Relaxed structures: LiTi2O4

One point defect at a time was put into LiTi2O4: O vacancy; Ti vacancy. The perfect cell has 28 atoms. Its lattice was held, and the atoms relaxed.

LiTi2O4 (I41/amd), relaxed in r2SCAN:
{"group": "I4_1/amd", "origin": 2, "cell": {"a": 5.928, "c": 8.383}, "sites": [["Li", "4b", 0, 0.25, 0.375], ["O", "16h", 0, 0.025, 0.7624], ["Ti", "8c", 0, 0, 0]]}

A neutral O vacancy in LiTi2O4 (I41/amd), 28-atom cell, relaxed in r2SCAN:
27
Lattice="0 -4.1917 -4.1917 0 -4.1917 4.1917 -8.3835 0 0" pbc="T T T"
O -5.13 -3.251 -3.251
O -3.244 -5.132 -3.246
Ti -5.221 -5.239 -3.126
Ti -3.14 -3.14 -3.14
O -1.142 -3.029 -3.029
Li -6.376 -2.191 -2.191
Li -2.092 -6.28 -2.088
O -3.075 -3.018 -1.158
O -1.112 -1.154 -1.154
O -5.35 -5.301 -1.109
Ti -5.221 -7.318 -1.047
Ti -7.322 -5.239 -1.047
Ti -1.057 -3.136 -1.042
Ti -3.143 -1.043 -1.043
O -3.244 -7.438 -0.941
O -0.948 -5.129 -0.937
O -7.442 -3.252 -0.949
Li -4.202 -4.176 0.016
Li -8.363 -0.005 -0.005
O -7.442 -5.14 0.939
O -0.945 -3.244 0.948
Ti -7.336 -3.146 1.045
Ti -1.057 -5.234 1.056
O -5.353 -3.047 1.145
O -7.196 -1.153 1.129
O -3.075 -5.35 1.173
O -7.196 -3.063 3.039

A neutral O vacancy in LiTi2O4 (I41/amd), 28-atom cell, relaxed in PBEsol:
27
Lattice="0 -4.1755 -4.1755 0 -4.1755 4.1755 -8.351 0 0" pbc="T T T"
O -5.114 -3.238 -3.238
Ti -5.21 -5.217 -3.102
Ti -3.133 -3.131 -3.131
O -1.14 -3.025 -3.025
Li -2.09 -6.261 -2.086
Li -6.317 -2.148 -2.148
O -3.06 -3.014 -1.153
O -5.322 -5.282 -1.106
O -1.116 -1.147 -1.147
Ti -5.21 -7.278 -1.041
Ti -7.3 -5.217 -1.042
Ti -1.049 -3.13 -1.043
Ti -3.119 -1.045 -1.045
O -0.948 -5.116 -0.94
O -7.409 -3.236 -0.946
Li -4.18 -4.155 0.021
Li -8.332 -0.004 -0.004
O -7.409 -5.121 0.94
O -0.943 -3.233 0.942
O -3.237 -0.945 0.934
Ti -1.049 -5.219 1.046
Ti -7.308 -3.136 1.039
O -5.328 -3.033 1.143
O -7.176 -1.147 1.126
O -3.06 -5.328 1.161
O -7.176 -3.05 3.028
O -3.237 -3.241 3.23

A neutral Ti vacancy in LiTi2O4 (I41/amd), 28-atom cell, relaxed in r2SCAN:
{"group": "P2/m", "cell": {"a": 5.928, "b": 5.928, "c": 8.383, "beta": 90.0}, "sites": [["Li", "2m", 0.254, 0, 0.3788], ["Li", "2n", 0.2347, 0.5, 0.1232], ["O", "2m", 0.0255, 0, 0.7631], ["O", "2m", 0.458, 0, 0.7349], ["O", "2n", 0.0308, 0.5, 0.7314], ["O", "2n", 0.4776, 0.5, 0.7375], ["O", "4o", 0.2264, 0.2374, 0.979], ["O", "4o", 0.2517, 0.2826, 0.5079], ["Ti", "1a", 0, 0, 0], ["Ti", "1f", 0, 0.5, 0.5], ["Ti", "1h", 0.5, 0.5, 0.5], ["Ti", "4o", 0.2632, 0.2432, 0.7659]]}

A neutral Ti vacancy in LiTi2O4 (I41/amd), 28-atom cell, relaxed in PBEsol:
{"group": "P2/m", "cell": {"a": 5.905, "b": 5.905, "c": 8.351, "beta": 90.0}, "sites": [["Li", "2m", 0.254, 0, 0.379], ["Li", "2n", 0.2353, 0.5, 0.1231], ["O", "2m", 0.0246, 0, 0.7624], ["O", "2m", 0.458, 0, 0.7346], ["O", "2n", 0.03, 0.5, 0.7317], ["O", "2n", 0.4777, 0.5, 0.7375], ["O", "4o", 0.2268, 0.2371, 0.9792], ["O", "4o", 0.2516, 0.2821, 0.5078], ["Ti", "1a", 0, 0, 0], ["Ti", "1f", 0, 0.5, 0.5], ["Ti", "1h", 0.5, 0.5, 0.5], ["Ti", "4o", 0.2623, 0.2432, 0.7653]]}
